Hg5ZnSe5Te (Pmm2)

Hg5ZnSe5Te was derived from Cd5ZnSe5Te (Pmm2; itself made from CdSe by substitution) by replacing Cd by Hg.

Structure relaxed by r2SCAN in the program VASP. Also run on that structure: MGGAC (VASP). Relaxed separately: PBEsol (VASP) and the machine-learned potential SevenNet-l3i5.

Computing times, on virtual CPUs of a shared AMD EPYC server
Method | k-points | One run
r2SCAN (VASP) | 8×8×2 | not given
r2SCAN (GPAW) | 8×8×2 | 14 min on 8 CPUs
PBEsol (VASP) | 8×8×2 | not given
MGGAC (VASP) | 8×8×2 | not given
HSE06 (VASP) | 4×4×1 | not given
SevenNet-l3i5 | n/a | under 1 s on 1 CPU
One run is the wall time to compute the 12-atom cell from scratch, at fixed geometry with those k-points, plus any analysis of its bands, orbitals and charges, which differs between methods.

Spin-orbit coupling is left out of the properties listed below, though the crystal holds Hg and Te. MGGAC is a meta-GGA whose exchange comes from a model hole and depends on the kinetic energy density alone.

Band gap (eV): r2SCAN gives 0.00, PBEsol gives 0.00, MGGAC gives 0.34
Formation energy (eV/atom): r2SCAN gives −0.303, PBEsol gives −0.241, SevenNet-l3i5 gives −0.264
Volume per atom (Å³): r2SCAN gives 29.42, PBEsol gives 28.77, SevenNet-l3i5 gives 30.60
Bulk modulus (GPa): SevenNet-l3i5 gives 43

It has no band gap in r2SCAN.

At 0 K, SevenNet-l3i5 finds no imaginary vibration in a supercell of 48 atoms.

{"space_group": "Pmm2 (No. 25)", "abc_angstrom": [4.348, 4.369, 18.588], "angles": [90, 90, 90], "sites": [["Zn", "1a", 0, 0, 0.6765], ["Se", "1b", 0, 0.5, 0.9132], ["Se", "1c", 0.5, 0, 0.7447], ["Se", "1c", 0.5, 0, 0.4166], ["Se", "1b", 0, 0.5, 0.2487], ["Se", "1c", 0.5, 0, 0.0809], ["Hg", "1a", 0, 0, 0.9967], ["Hg", "1d", 0.5, 0.5, 0.8291], ["Hg", "1d", 0.5, 0.5, 0.5007], ["Hg", "1a", 0, 0, 0.3321], ["Hg", "1d", 0.5, 0.5, 0.1644], ["Te", "1b", 0, 0.5, 0.5966]]}

Zn has 2 Se at 2.52 and 2 Te at 2.64 Å.